Relaxed structures: YSc2AlN4

One point defect at a time was put into YSc2AlN4: Al vacancy; Sc vacancy (site 2 of 2); Y vacancy. The perfect cell has 32 atoms. Its lattice was held, and the atoms relaxed.

A neutral Al vacancy in YSc2AlN4 (R3m), 32-atom cell, spin-polarized, relaxed in LDA (VASP):
{"group": "R3m", "cell": {"a": 6.303, "c": 30.639}, "sites": [["Al", "9b", 0.0018, 0.5009, 0.7528], ["N", "3a", 0, 0, 0.1229], ["N", "3a", 0, 0, 0.3833], ["N", "3a", 0, 0, 0.623], ["N", "3a", 0, 0, 0.8714], ["N", "9b", 0.0004, 0.5002, 0.8727], ["N", "9b", 0.0221, 0.5111, 0.1238], ["N", "9b", 0.1682, 0.3364, 0.9551], ["N", "9b", 0.1799, 0.3597, 0.7157], ["Sc", "3a", 0, 0, 0.2468], ["Sc", "3a", 0, 0, 0.4984], ["Sc", "9b", 0.0013, 0.5006, 0.247], ["Sc", "9b", 0.0075, 0.5037, 0.4941], ["Y", "3a", 0, 0, 0.9994], ["Y", "9b", 0.1689, 0.3378, 0.3396]]}

A neutral Sc vacancy (site 2 of 2) in YSc2AlN4 (R3m), 32-atom cell, spin-polarized, relaxed in LDA (VASP):
{"group": "R3m", "cell": {"a": 6.303, "c": 30.639}, "sites": [["Al", "3a", 0, 0, 0.7527], ["Al", "9b", 0.1678, 0.3356, 0.0861], ["N", "3a", 0, 0, 0.1227], ["N", "3a", 0, 0, 0.3829], ["N", "3a", 0, 0, 0.6214], ["N", "3a", 0, 0, 0.8727], ["N", "9b", 0.0038, 0.5019, 0.3844], ["N", "9b", 0.0213, 0.5107, 0.6247], ["N", "9b", 0.1673, 0.3347, 0.4548], ["N", "9b", 0.1752, 0.3503, 0.2027], ["Sc", "3a", 0, 0, 0.4963], ["Sc", "9b", 0.1673, 0.3345, 0.5805], ["Sc", "9b", 0.17, 0.34, 0.8325], ["Y", "3a", 0, 0, 0.0056], ["Y", "9b", 0.0032, 0.5016, 0.0005]]}

A neutral Y vacancy in YSc2AlN4 (R3m), 32-atom cell, relaxed in LDA (VASP):
{"group": "R3m", "cell": {"a": 6.303, "c": 30.639}, "sites": [["Al", "3a", 0, 0, 0.7525], ["Al", "9b", 0.0154, 0.5077, 0.7501], ["N", "3a", 0, 0, 0.1226], ["N", "3a", 0, 0, 0.3834], ["N", "3a", 0, 0, 0.6226], ["N", "3a", 0, 0, 0.8726], ["N", "9b", 0.0085, 0.5043, 0.3867], ["N", "9b", 0.167, 0.3339, 0.4568], ["N", "9b", 0.1674, 0.3349, 0.2046], ["N", "9b", 0.1739, 0.3479, 0.9527], ["Sc", "3a", 0, 0, 0.2466], ["Sc", "3a", 0, 0, 0.4963], ["Sc", "9b", 0.001, 0.5005, 0.4969], ["Sc", "9b", 0.1692, 0.3384, 0.5823], ["Y", "9b", 0.0003, 0.5002, 0.0034]]}
